Ru2SiGe3 (P3m1)

Ru2SiGe3 was modelled from Sn2SiGe3 (P3m1; itself made from Ge by substitution) by replacing Sn by Ru.

How was it computed?
We optimised the atoms and lattice with plane-wave r2SCAN in our DFT code, keeping the symmetry. For comparison we relaxed it with PBEsol (our DFT code).

Computing times, on virtual CPUs of a shared AMD EPYC server
Method | k-points | One run
r2SCAN (our DFT code) | 11×11×4 | 61 s on 1 CPU
r2SCAN (VASP) | 11×11×4 | not given
PBEsol (our DFT code) | 11×11×4 | 34 s on 1 CPU
TPSS (VASP) | 11×11×4 | not given
HSE06 (our DFT code) | 9×9×3 | 1.8 min on 2 CPUs
HSEsol+SOC (our DFT code) | 9×9×3 | 2.7 min on 12 CPUs
PBEsol+DMFT (w2dynamics) | 12×12×6 | not given
One run is the wall time to compute the 6-atom cell from scratch, at fixed geometry with those k-points, plus any analysis of its bands, orbitals and charges, which differs between methods. DMFT's k-points and times are for primitive cells, which can have fewer atoms, and one run covers its bands and all the iterations of its loop.

An atom moved by 1.0 Å as the cell relaxed, so its bonds may not be those that it was built with. The cell's proportions changed by 40% as it relaxed. A machine-learned potential finds that this structure, once disturbed, distorts and gains at least 247 meV per atom. The plasma energy is the unscreened one, from the bands' slopes on the Fermi surface, which was sampled on a fine grid of its own, and not on the k-mesh. It is not the plasmon's energy, which is shifted by transitions between bands. Among metals that have been measured, Drude fits to optical data mostly come within 10% of such values for simple and noble metals. They are up to about 40% lower for transition metals and their compounds, and lower still for strongly correlated ones. The mean over directions is a root mean square. The product ρλ of resistivity and mean free path follows from the Fermi surface alone, which was sampled on a fine grid of its own, and not on the k-mesh. It assumes one mean free path λ for all electrons, and gives neither ρ nor λ by itself. The smaller it is, the less resistivity a thin film's or wire's surfaces add. As a guide to real films it is rough: among metals that have been measured, fits to resistivity against thickness match it for some, and are larger for most, at times tenfold. The mean over directions is a harmonic one.

Where are the atoms?
The crystal is trigonal (P3m1). Its primitive cell in extended XYZ format, in Å:
6
Lattice="4.0271 0 0 -2.0135 3.4875 0 0 0 7.2426" pbc="T T T"
Si 0 2.325 2.685
Ge 0 0 6.321
Ge 2.014 1.163 4.456
Ge 0 0 1.627
Ru 2.014 1.163 6.999
Ru 0 2.325 5.071

What is known of its stability?
At 0 K, PBEsol finds it unstable against strain. In r2SCAN it is unstable against its elements.

What does the calculation predict?
Property | r2SCAN | PBEsol
Formation energy (eV/atom) | 0.168 | 0.110
Volume per atom (Å³) | 16.95 | 16.49
Drude plasma energy (mean over directions), in eV | 3.10 | 3.89
Resistivity times mean free path, ρλ (mean over directions), in 10⁻¹⁶ Ω m² | 20.8 | 14.6

It has no band gap in r2SCAN. It has none in HSE06 or HSEsol+SOC either. Dynamical mean-field theory (PBEsol+DMFT in w2dynamics; U = 4.7 eV and J = 0.62 eV on Ru d) describes the paramagnet at 600 K. Such results depend on U and J. The paramagnet is a Fermi liquid. It has a mass enhancement of 1.1 and no large unscreened d moment.